Relaxed structures: Au6Si

One point defect at a time was put into Au6Si: Si vacancy; Au vacancy (site 2 of 3); N interstitial. The perfect cell has 28 atoms. Its lattice was held, and the atoms relaxed.

Au6Si (P4/mmm), relaxed in r2SCAN:
{"group": "P4/mmm", "cell": {"a": 4.193, "c": 7.029}, "sites": [["Au", "1a", 0, 0, 0], ["Au", "1c", 0.5, 0.5, 0], ["Au", "4i", 0, 0.5, 0.2928], ["Si", "1b", 0, 0, 0.5]]}

Au6Si (P4/mmm), relaxed in r2SCAN+D4:
{"group": "P4/mmm", "cell": {"a": 4.178, "c": 6.998}, "sites": [["Au", "1a", 0, 0, 0], ["Au", "1c", 0.5, 0.5, 0], ["Au", "4i", 0, 0.5, 0.2928], ["Si", "1b", 0, 0, 0.5]]}

A neutral Si vacancy in Au6Si (P4/mmm), 28-atom cell, relaxed in r2SCAN:
{"group": "I4/mmm", "cell": {"a": 8.385, "c": 14.058}, "sites": [["Au", "4d", 0, 0.5, 0.25], ["Au", "4e", 0, 0, 0.2451], ["Au", "8f", 0.25, 0.25, 0.25], ["Au", "16n", 0, 0.2431, 0.0999], ["Au", "16n", 0, 0.2509, 0.3958], ["Si", "2b", 0, 0, 0.5], ["Si", "4c", 0, 0.5, 0]]}

A neutral Si vacancy in Au6Si (P4/mmm), 28-atom cell, relaxed in PBEsol:
{"group": "I4/mmm", "cell": {"a": 8.305, "c": 13.967}, "sites": [["Au", "4d", 0, 0.5, 0.25], ["Au", "4e", 0, 0, 0.247], ["Au", "8f", 0.25, 0.25, 0.25], ["Au", "16n", 0, 0.2425, 0.1003], ["Au", "16n", 0, 0.2514, 0.3954], ["Si", "2b", 0, 0, 0.5], ["Si", "4c", 0, 0.5, 0]]}

A neutral Si vacancy in Au6Si (P4/mmm), 28-atom cell, relaxed in r2SCAN+D4:
{"group": "I4/mmm", "cell": {"a": 8.356, "c": 13.996}, "sites": [["Au", "4d", 0, 0.5, 0.25], ["Au", "4e", 0, 0, 0.2457], ["Au", "8f", 0.25, 0.25, 0.25], ["Au", "16n", 0, 0.2428, 0.0999], ["Au", "16n", 0, 0.2511, 0.3958], ["Si", "2b", 0, 0, 0.5], ["Si", "4c", 0, 0.5, 0]]}

A neutral Au vacancy (site 2 of 3) in Au6Si (P4/mmm), 28-atom cell, relaxed in r2SCAN:
{"group": "I4/mmm", "cell": {"a": 8.385, "c": 14.058}, "sites": [["Au", "2a", 0, 0, 0], ["Au", "4c", 0, 0.5, 0], ["Au", "8h", 0.2432, 0.2432, 0.5], ["Au", "16n", 0, 0.2464, 0.3552], ["Au", "16n", 0, 0.2499, 0.1454], ["Si", "8f", 0.25, 0.25, 0.25]]}

A neutral Au vacancy (site 2 of 3) in Au6Si (P4/mmm), 28-atom cell, relaxed in PBEsol:
{"group": "I4/mmm", "cell": {"a": 8.305, "c": 13.967}, "sites": [["Au", "2b", 0, 0, 0.5], ["Au", "4c", 0, 0.5, 0], ["Au", "8h", 0.2445, 0.2445, 0], ["Au", "16n", 0, 0.2462, 0.1443], ["Au", "16n", 0, 0.2502, 0.3551], ["Si", "8f", 0.25, 0.25, 0.25]]}

A neutral Au vacancy (site 2 of 3) in Au6Si (P4/mmm), 28-atom cell, relaxed in r2SCAN+D4:
{"group": "I4/mmm", "cell": {"a": 8.356, "c": 13.996}, "sites": [["Au", "2a", 0, 0, 0], ["Au", "4c", 0, 0.5, 0], ["Au", "8h", 0.2434, 0.2434, 0.5], ["Au", "16n", 0, 0.2458, 0.3554], ["Au", "16n", 0, 0.2502, 0.1455], ["Si", "8f", 0.25, 0.25, 0.25]]}

A neutral N interstitial in Au6Si (P4/mmm), 28-atom cell, relaxed in r2SCAN:
{"group": "Fmm2", "cell": {"a": 11.859, "b": 14.058, "c": 11.859}, "sites": [["Au", "8b", 0.25, 0.25, 0.2481], ["Au", "8b", 0.25, 0.25, 0.4982], ["Au", "8c", 0, 0.2475, 0.7481], ["Au", "8c", 0, 0.2492, 0.4971], ["Au", "16e", 0.1217, 0.1032, 0.3716], ["Au", "16e", 0.1226, 0.1034, 0.1223], ["Au", "16e", 0.133, 0.1093, 0.6233], ["Au", "16e", 0.1362, 0.1106, 0.8774], ["N", "4a", 0, 0, 0.8449], ["Si", "4a", 0, 0, 0.2457], ["Si", "4a", 0, 0, 0.7017], ["Si", "8d", 0.2476, 0, 0.4983]]}

A neutral N interstitial in Au6Si (P4/mmm), 28-atom cell, relaxed in PBEsol:
{"group": "Fmm2", "cell": {"a": 11.745, "b": 13.967, "c": 11.745}, "sites": [["Au", "8b", 0.25, 0.25, 0.2484], ["Au", "8b", 0.25, 0.25, 0.4977], ["Au", "8c", 0, 0.2483, 0.7481], ["Au", "8c", 0, 0.2496, 0.4973], ["Au", "16e", 0.1218, 0.1036, 0.3721], ["Au", "16e", 0.1228, 0.1039, 0.1223], ["Au", "16e", 0.1327, 0.11, 0.623], ["Au", "16e", 0.1352, 0.1106, 0.876], ["N", "4a", 0, 0, 0.8482], ["Si", "4a", 0, 0, 0.246], ["Si", "4a", 0, 0, 0.7025], ["Si", "8d", 0.248, 0, 0.4985]]}

A neutral N interstitial in Au6Si (P4/mmm), 28-atom cell, relaxed in r2SCAN+D4:
{"group": "Fmm2", "cell": {"a": 11.818, "b": 13.996, "c": 11.818}, "sites": [["Au", "8b", 0.25, 0.25, 0.2479], ["Au", "8b", 0.25, 0.25, 0.4984], ["Au", "8c", 0, 0.2475, 0.748], ["Au", "8c", 0, 0.2491, 0.4971], ["Au", "16e", 0.1216, 0.1032, 0.3716], ["Au", "16e", 0.1226, 0.1034, 0.1221], ["Au", "16e", 0.1329, 0.109, 0.6233], ["Au", "16e", 0.1363, 0.1107, 0.877], ["N", "4a", 0, 0, 0.8464], ["Si", "4a", 0, 0, 0.2456], ["Si", "4a", 0, 0, 0.7028], ["Si", "8d", 0.2476, 0, 0.4981]]}
